Crystal record: CsRbK2Au2P2 (Pm)

This crystal was built from RbKAuP (P21/m) by replacing 50% of the Rb by Cs in an ordered pattern.

Structure relaxed by HSE06 in our DFT code. Relaxed separately: r2SCAN (our DFT code), the machine-learned potential PET-OMat-S and MS2 (VASP).

Computing times, on virtual CPUs of a shared AMD EPYC server
Method | k-points | One run
HSE06 (our DFT code) | 5×5×5 | 56 s on 4 CPUs
r2SCAN (our DFT code) | 5×5×5 | 1.8 min on 1 CPU
MS2 (VASP) | 5×5×5 | not given
DD-PBE0 (VASP) | 3×3×3 | not given
PET-OMat-S | n/a | under 1 s on 1 CPU
One run is the wall time to compute the 8-atom cell from scratch, at fixed geometry with those k-points, plus any analysis of its bands, orbitals and charges, which differs between methods. One run of DD-PBE0 (VASP) leaves out the run for its permittivity.

The formation energy's elemental references include orthorhombic P.

The crystal is monoclinic (Pm). Its primitive cell in extended XYZ format, in Å:
8
Lattice="6.2539 0 -0.0759 0 6.4403 0 -1.9282 0 6.2447" pbc="T T T"
P 0.838 4.83 1.574
P 3.458 1.61 4.61
K 4.121 4.83 3.011
K 0.208 1.61 3.146
Cs 1.279 4.83 5.099
Rb 3.053 1.61 1.056
Au 0.011 3.21 0.005
Au 0.011 0.01 0.005

At 0 K, HSE06 finds no imaginary vibration at the zone centre. Its HSE06 energy of mixing from RbKAuP and CsKAuP in the P21/m structure is +3 meV/atom.

Band gap (eV): HSE06 gives 1.44, r2SCAN gives 1.09, MS2 gives 1.04
Formation energy (eV/atom): HSE06 gives −0.487, r2SCAN gives −0.577, PET-OMat-S gives −0.485, MS2 gives −0.433
Volume per atom (Å³): HSE06 gives 31.32, r2SCAN gives 30.76, PET-OMat-S gives 32.27, MS2 gives 30.30
Bulk modulus (GPa): PET-OMat-S gives 16
Harmonic-mean electron mass (m_e): r2SCAN gives 0.352, MS2 gives 0.299
Harmonic-mean hole mass (m_e): r2SCAN gives 1.90, MS2 gives 2.26
Shear modulus (GPa): PET-OMat-S gives 6

In HSE06 the gap is direct. Local-orbital PBEsol+D3(BJ) in the program SIESTA disagrees on the volume per atom, giving 27.39 Å³. AK13 in the program VASP disagrees on the band gap, giving 1.86 eV.